Relaxed structures: NbSn2S3Se3

Biaxial strain was applied to NbSn2S3Se3 in the (0001) plane. Positive strain is tensile. The atoms and the rest of the lattice relaxed, so that the only stress is the imposed one.

NbSn2S3Se3 (P3m1), -1.5% biaxial strain in the (0001) plane, relaxed in PBE+D3(BJ) (GPAW):
{"group": "P3m1", "cell": {"a": 3.569, "c": 17.824}, "sites": [["Nb", "1a", 0, 0, 0.3327], ["S", "1b", "1/3", "2/3", 0.0893], ["S", "1c", "2/3", "1/3", 0.5747], ["S", "1c", "2/3", "1/3", 0.9194], ["Se", "1b", "1/3", "2/3", 0.4233], ["Se", "1b", "1/3", "2/3", 0.7539], ["Se", "1c", "2/3", "1/3", 0.2421], ["Sn", "1a", 0, 0, 0.0044], ["Sn", "1a", 0, 0, 0.6601]]}

NbSn2S3Se3 (P3m1), -3% biaxial strain in the (0001) plane, relaxed in PBE+D3(BJ) (GPAW):
{"group": "P3m1", "cell": {"a": 3.514, "c": 18.006}, "sites": [["Nb", "1a", 0, 0, 0.3328], ["S", "1b", "1/3", "2/3", 0.0892], ["S", "1c", "2/3", "1/3", 0.5748], ["S", "1c", "2/3", "1/3", 0.9189], ["Se", "1b", "1/3", "2/3", 0.4238], ["Se", "1b", "1/3", "2/3", 0.7543], ["Se", "1c", "2/3", "1/3", 0.2418], ["Sn", "1a", 0, 0, 0.0041], ["Sn", "1a", 0, 0, 0.6604]]}

NbSn2S3Se3 (P3m1), -4.5% biaxial strain in the (0001) plane, relaxed in PBE+D3(BJ) (GPAW):
{"group": "P3m1", "cell": {"a": 3.46, "c": 18.187}, "sites": [["Nb", "1a", 0, 0, 0.3329], ["S", "1b", "1/3", "2/3", 0.089], ["S", "1c", "2/3", "1/3", 0.575], ["S", "1c", "2/3", "1/3", 0.9183], ["Se", "1b", "1/3", "2/3", 0.4242], ["Se", "1b", "1/3", "2/3", 0.7547], ["Se", "1c", "2/3", "1/3", 0.2414], ["Sn", "1a", 0, 0, 0.0037], ["Sn", "1a", 0, 0, 0.6607]]}

NbSn2S3Se3 (P3m1), -4.5% biaxial strain in the (0001) plane, other dimensions held, relaxed in PBE+D3(BJ) (GPAW):
{"group": "P3m1", "cell": {"a": 3.46, "c": 17.638}, "sites": [["Nb", "1a", 0, 0, 0.3327], ["S", "1b", "1/3", "2/3", 0.091], ["S", "1c", "2/3", "1/3", 0.5731], ["S", "1c", "2/3", "1/3", 0.9156], ["Se", "1b", "1/3", "2/3", 0.4265], ["Se", "1b", "1/3", "2/3", 0.7577], ["Se", "1c", "2/3", "1/3", 0.2389], ["Sn", "1a", 0, 0, 0.0033], ["Sn", "1a", 0, 0, 0.6612]]}
